Relaxed structures: TaNbCN

In TaNbCN, one C atom in 7 was replaced by B, P or Cl. All runs used one cell of 28 atoms, in which the atoms and the lattice relaxed.

B substituting for C in TaNbCN (R3m), 1 in 7, relaxed in LDA (VASP):
{"group": "R3", "cell": {"a": 8.25, "c": 15.307}, "sites": [["B", "3a", 0, 0, 0.0005], ["C", "9b", 0.0473, 0.2383, 0.6654], ["C", "9b", 0.1426, 0.7143, 0.9985], ["N", "3a", 0, 0, 0.5021], ["N", "9b", 0.0498, 0.2384, 0.1681], ["N", "9b", 0.1446, 0.7168, 0.5024], ["Nb", "3a", 0, 0, 0.7438], ["Nb", "9b", 0.0469, 0.2371, 0.4103], ["Nb", "9b", 0.1405, 0.7152, 0.7451], ["Ta", "3a", 0, 0, 0.2552], ["Ta", "9b", 0.0477, 0.2385, 0.9208], ["Ta", "9b", 0.1429, 0.7144, 0.2556]]}

P substituting for C in TaNbCN (R3m), 1 in 7, relaxed in LDA (VASP):
{"group": "R3", "cell": {"a": 8.324, "c": 15.392}, "sites": [["C", "9b", 0.0457, 0.2376, 0.6645], ["C", "9b", 0.1419, 0.7135, 0.9976], ["N", "3a", 0, 0, 0.5023], ["N", "9b", 0.0556, 0.2388, 0.1664], ["N", "9b", 0.1566, 0.7305, 0.505], ["Nb", "3a", 0, 0, 0.748], ["Nb", "9b", 0.0447, 0.2343, 0.4094], ["Nb", "9b", 0.1184, 0.7239, 0.7533], ["P", "3a", 0, 0, 0.0077], ["Ta", "3a", 0, 0, 0.2521], ["Ta", "9b", 0.0528, 0.2535, 0.9124], ["Ta", "9b", 0.1422, 0.7138, 0.2546]]}

Cl substituting for C in TaNbCN (R3m), 1 in 7, relaxed in LDA (VASP):
{"group": "R3", "cell": {"a": 8.331, "c": 15.406}, "sites": [["C", "9b", 0.0473, 0.2411, 0.6649], ["C", "9b", 0.1414, 0.7165, 0.9985], ["Cl", "3a", 0, 0, 0.0016], ["N", "3a", 0, 0, 0.5026], ["N", "9b", 0.0611, 0.2378, 0.1615], ["N", "9b", 0.1591, 0.7253, 0.5096], ["Nb", "3a", 0, 0, 0.7494], ["Nb", "9b", 0.0446, 0.2358, 0.4094], ["Nb", "9b", 0.1171, 0.7264, 0.7591], ["Ta", "3a", 0, 0, 0.2489], ["Ta", "9b", 0.0584, 0.4504, 0.5737], ["Ta", "9b", 0.1383, 0.7071, 0.2558]]}

Cl substituting for C in TaNbCN (R3m), 1 in 7, relaxed in r2SCAN (VASP):
{"group": "R3", "cell": {"a": 8.428, "c": 15.634}, "sites": [["C", "9b", 0.0471, 0.2435, 0.6643], ["C", "9b", 0.1391, 0.7173, 0.9977], ["Cl", "3a", 0, 0, 0.0021], ["N", "3a", 0, 0, 0.5036], ["N", "9b", 0.0642, 0.2402, 0.1622], ["N", "9b", 0.1597, 0.7281, 0.5107], ["Nb", "3a", 0, 0, 0.7496], ["Nb", "9b", 0.0423, 0.2332, 0.4064], ["Nb", "9b", 0.1202, 0.7316, 0.7603], ["Ta", "3a", 0, 0, 0.2495], ["Ta", "9b", 0.0576, 0.4533, 0.5717], ["Ta", "9b", 0.1384, 0.7053, 0.2585]]}
